Relaxed structures: V2GaC

Films of V2GaC with (11-20) faces were cut to different thicknesses. Each has the bulk's composition, and bare surfaces. Indices refer to the conventional cell of the ordered crystal (R3m). The in-plane lattice was held at the bulk's, and all atoms relaxed.

V2GaC (R3m), relaxed in PBEsol (GPAW):
{"group": "R3m", "cell": {"a": 2.895, "c": 19.293}, "sites": [["C", "3a", 0, 0, 0.6099], ["Ga", "3a", 0, 0, 0.4423], ["V", "3a", 0, 0, 0.0003], ["V", "3a", 0, 0, 0.219]]}

The (11-20) surface of V2GaC (R3m), 4.3 Å film, relaxed in PBEsol (GPAW):
12
Lattice="6.6448 0 0 -1.2612 4.853 0 0 0 15.895" pbc="T T F"
C -0.007 4.284 6.457
Ga 4.486 0.324 6.558
V 2.086 1.115 6.767
V 5.845 2.563 6.796
V 0.009 0.01 7.947
C 0.66 1.882 7.947
Ga 3.625 2.909 7.947
V 1.268 3.793 7.947
V 2.086 1.115 9.128
V 5.845 2.563 9.099
Ga 4.486 0.324 9.337
C -0.007 4.284 9.438

The (11-20) surface of V2GaC (R3m), 5.8 Å film, spin-polarized, relaxed in PBEsol (GPAW):
16
Lattice="6.6448 0 0 -1.2612 4.853 0 0 0 17.3424" pbc="T T F"
C 0.01 4.282 6.484
V 1.972 1.189 6.603
V 5.969 2.504 6.63
Ga 4.409 0.368 6.713
Ga 3.732 2.788 7.841
C 0.655 1.877 7.904
V 1.283 3.776 7.97
V -1.253 4.846 7.95
V 1.914 1.349 9.373
V -0.622 2.42 9.392
C 0.025 4.303 9.439
Ga 4.363 0.362 9.502
Ga 3.778 2.795 10.629
V 6.6 0.077 10.713
V 1.342 3.616 10.74
C 0.641 1.855 10.858

The (11-20) surface of V2GaC (R3m), 7.2 Å film, relaxed in PBEsol (GPAW):
20
Lattice="6.6448 0 0 -1.2612 4.853 0 0 0 18.7899" pbc="T T F"
C 0.026 4.287 6.453
Ga 4.43 0.344 6.626
V 1.986 1.183 6.617
V 5.929 2.54 6.662
C 0.651 1.886 7.894
Ga 3.725 2.745 7.928
V 1.29 3.791 7.932
V -1.259 4.841 7.912
Ga 4.403 0.308 9.395
V 1.887 1.363 9.395
V -0.604 2.426 9.395
C 0.012 4.316 9.395
C 0.651 1.886 10.896
Ga 3.725 2.745 10.862
V 1.29 3.791 10.858
V -1.259 4.841 10.878
V 5.929 2.54 12.128
Ga 4.43 0.344 12.164
V 1.986 1.183 12.173
C 0.026 4.287 12.337

The (11-20) surface of V2GaC (R3m), 8.7 Å film, relaxed in PBEsol (GPAW):
24
Lattice="6.6448 0 0 -1.2612 4.853 0 0 0 20.2374" pbc="T T F"
C 0.028 4.282 6.431
V 1.984 1.166 6.615
Ga 4.428 0.369 6.665
V 5.939 2.543 6.667
C 0.658 1.882 7.896
Ga 3.708 2.777 7.867
V 1.289 3.802 7.945
V 5.389 4.828 7.911
V 1.905 1.365 9.368
V -0.616 2.413 9.364
C 0.004 4.312 9.404
Ga 4.406 0.278 9.46
C 0.634 1.886 10.833
Ga 3.775 2.704 10.777
V 1.274 3.791 10.87
V -1.247 4.84 10.873
V 1.92 1.376 12.292
V 6.019 2.402 12.326
C 0.028 4.309 12.341
Ga 4.339 0.35 12.37
V 6.57 0.117 13.571
Ga 3.797 2.795 13.572
V 1.353 3.592 13.623
C 0.659 1.855 13.807
